SrPbGe2O6 (R-3m)

This crystal was modelled from SrGeO3 (Pm-3m) by making a 2 + 2 superlattice of Sr and Pb (111) planes.

VASP relaxed the cell in HSE06, with PBE PAW potentials (O, Ge_d, Sr_sv, Pb_d), a 520 eV cutoff, Gaussian smearing of 0.1 eV, 25% exact exchange screened at 0.2 1/Å, and energies, forces and stresses corrected to twice the k-points along each axis by r2SCAN's change. A copy was also relaxed with r2SCAN (VASP) and the machine-learned potential MACE-MPA-0.

Computing times, on virtual CPUs of a shared Intel Xeon server
Method | k-points | One run
HSE06 (VASP) | 3×3×3 | 44 min on 16 CPUs
r2SCAN (VASP) | 5×5×5 | 4.2 min on 4 CPUs
MGGAC (VASP) | 5×5×5 | 6.1 min on 2 CPUs
MACE-MPA-0 | n/a | under 1 s on 1 CPU
One run is the wall time to compute the 20-atom cell from scratch, at fixed geometry with those k-points, plus any analysis of its bands, orbitals and charges, which differs between methods. Semilocal runs correct the energies, forces and stresses of HSE06 (VASP) for a coarse k-mesh, and a single run's time leaves them out.

Spin-orbit coupling is left out of the properties listed below, though the crystal holds Pb. The HSE06 k-mesh is coarse, which can put its gap about 0.05 eV off.

Property | Method and value
Band gap (eV) | HSE06 gives 1.49, r2SCAN gives 0.65
Formation energy (eV/atom) | HSE06 gives −1.829, r2SCAN gives −2.000, MACE-MPA-0 gives −1.896
Volume per atom (Å³) | HSE06 gives 11.13, r2SCAN gives 11.22, MACE-MPA-0 gives 11.74
Bulk modulus (GPa) | MACE-MPA-0 gives 163
Harmonic-mean electron mass (m_e) | r2SCAN gives 0.167

In HSE06 the conduction edge is mainly Ge s and O s. Local-orbital LDA in the program SIESTA disagrees on the band gap, giving 0.00 eV. PBEsol in the program VASP disagrees on the band gap, giving 0.07 eV.

At 0 K, MACE-MPA-0 finds a vibration that is very soft or unstable.

The crystal is trigonal, R-3m (No. 166, hexagonal axes), with a = 5.398 Å, c = 26.455 Å. Its sites are O 18h (0.0025, 0.5012, 0.1243), 18h (0.3355, 0.1677, 0.0410); Ge 3b (0, 0, 1/2), 6c (0, 0, 0.2504), 3a (0, 0, 0); Pb 6c (0, 0, 0.1248); Sr 6c (0, 0, 0.3751). Ge has 6 O at 1.91 Å.